Computed properties of Na3AgGe2S6 (P1)

This crystal was derived from Ag2GeS3 (Cmc21) by replacing 75% of the Ag by Na in an ordered pattern.

How was it computed?
We optimised the atoms and lattice with plane-wave r2SCAN in VASP. We then ran the hybrid r2SCAN0 (VASP) on the result. For comparison we relaxed it with PBE (GPAW).

Computing times, on virtual CPUs of a shared server
Method | k-points | One run
r2SCAN (VASP) | 5×5×4 | not given
r2SCAN (GPAW) | 5×5×4 | 3.4 min on 6 CPUs
PBE (GPAW) | 5×5×4 | 4.6 min on 2 CPUs
rSCAN (GPAW) | 5×5×4 | 3.6 min on 6 CPUs
r2SCAN0 (VASP) | 3×3×2 | not given
One run is the wall time to compute the 12-atom cell from scratch, at fixed geometry with those k-points, plus any analysis of its bands, orbitals and charges, which differs between methods.

The formation energy's elemental references include the S8 molecule.

Where are the atoms?
The crystal is triclinic (P1). Its primitive cell in extended XYZ format, in Å:
12
Lattice="6.3791 -3.7164 -0.016 6.4617 3.8563 -0.0179 -0.0184 -0.0012 5.9714" pbc="T T T"
S 6.233 -0.874 0.837
S 6.405 0.996 3.827
S 4.567 -2.174 3.607
S 8.25 -2.179 3.511
S 4.661 2.44 0.57
S 8.377 2.238 0.566
Ge 6.463 1.283 0.132
Ge 6.396 -1.148 3.11
Na 2.07 -1.185 3.383
Na 10.693 -0.992 3.356
Na 2.134 1.206 0.422
Ag 10.722 1.224 0.159

Na has 5 S at 2.69 to 3.21 Å; Ag has 4 S at 2.55 to 2.72 Å; Ge has 4 S at 2.15 to 2.30 Å.

What does the calculation predict?
Property | r2SCAN | r2SCAN0 | PBE
Band gap (eV) | 1.94 | 3.63 | 1.47
Formation energy (eV/atom) | −0.808 | n/a | −0.684
Volume per atom (Å³) | 24.19 | n/a | 25.19
Harmonic-mean electron mass (m_e) | 0.379 | n/a | 0.341

In r2SCAN the gap is indirect; the valence edge is mainly S p and Ag d; the conduction edge is mainly S p, Ge s and S s.

What is known of its stability?
At 0 K, the machine-learned potential MACE-MPA-0 finds no imaginary vibration in a supercell of 24 atoms.